Relaxed structures: HfGeTe4

In HfGeTe4, every Hf atom was replaced by Zr or Sn. Each began in the structure of HfGeTe4, and the atoms and the lattice relaxed within its symmetry.

HfGeTe4 (Cmc21), relaxed in rev-vdW-DF2 (VASP):
{"group": "Cmc2_1", "cell": {"a": 3.996, "b": 15.993, "c": 11.015}, "sites": [["Ge", "4a", 0, 0.228, 0.4598], ["Hf", "4a", 0, 0.3487, 0.2719], ["Te", "4a", 0, 0.0163, 0.741], ["Te", "4a", 0, 0.1017, 0.9615], ["Te", "4a", 0, 0.2775, 0.6979], ["Te", "4a", 0, 0.3824, 0]]}

HfGeTe4 (Cmc21), relaxed in r2SCAN+rVV10 (VASP):
{"group": "Cmc2_1", "cell": {"a": 3.999, "b": 16.172, "c": 11.032}, "sites": [["Ge", "4a", 0, 0.2284, 0.4619], ["Hf", "4a", 0, 0.3467, 0.2726], ["Te", "4a", 0, 0.0199, 0.7416], ["Te", "4a", 0, 0.1021, 0.9594], ["Te", "4a", 0, 0.2768, 0.6965], ["Te", "4a", 0, 0.3792, 0.0002]]}

HfGeTe4 (Cmc21), relaxed in LDA (SIESTA):
{"group": "Cmc2_1", "cell": {"a": 3.931, "b": 15.446, "c": 10.814}, "sites": [["Ge", "4a", 0, 0.2275, 0.4572], ["Hf", "4a", 0, 0.3512, 0.2716], ["Te", "4a", 0, 0.0105, 0.7406], ["Te", "4a", 0, 0.1018, 0.9648], ["Te", "4a", 0, 0.2785, 0.6983], ["Te", "4a", 0, 0.3867, 0.9995]]}

ZrGeTe4 (Cmc21), relaxed in rev-vdW-DF2 (VASP):
{"group": "Cmc2_1", "cell": {"a": 4.004, "b": 16.032, "c": 11.055}, "sites": [["Ge", "4a", 0, 0.2281, 0.4616], ["Te", "4a", 0, 0.0153, 0.7412], ["Te", "4a", 0, 0.1005, 0.9607], ["Te", "4a", 0, 0.2788, 0.6976], ["Te", "4a", 0, 0.3825, 0.9989], ["Zr", "4a", 0, 0.349, 0.2721]]}

ZrGeTe4 (Cmc21), relaxed in r2SCAN+rVV10 (VASP):
{"group": "Cmc2_1", "cell": {"a": 4.014, "b": 16.212, "c": 11.081}, "sites": [["Ge", "4a", 0, 0.2278, 0.4629], ["Te", "4a", 0, 0.0187, 0.7428], ["Te", "4a", 0, 0.1013, 0.9591], ["Te", "4a", 0, 0.2779, 0.6955], ["Te", "4a", 0, 0.3796, 0.9991], ["Zr", "4a", 0, 0.3471, 0.2728]]}

ZrGeTe4 (Cmc21), relaxed in LDA (SIESTA):
{"group": "Cmc2_1", "cell": {"a": 3.936, "b": 15.538, "c": 10.861}, "sites": [["Ge", "4a", 0, 0.2276, 0.4595], ["Te", "4a", 0, 0.0097, 0.7407], ["Te", "4a", 0, 0.1005, 0.9641], ["Te", "4a", 0, 0.2801, 0.6982], ["Te", "4a", 0, 0.3866, 0.9982], ["Zr", "4a", 0, 0.3513, 0.2715]]}

SnGeTe4 (Cmc21), relaxed in LDA (SIESTA):
{"group": "Cmc2_1", "cell": {"a": 4.176, "b": 13.915, "c": 11.868}, "sites": [["Ge", "4a", 0, 0.3268, 0.4804], ["Sn", "4a", 0, 0.3285, 0.2352], ["Te", "4a", 0, 0.0122, 0.7326], ["Te", "4a", 0, 0.0172, 0.9806], ["Te", "4a", 0, 0.3187, 0.9863], ["Te", "4a", 0, 0.3255, 0.7171]]}
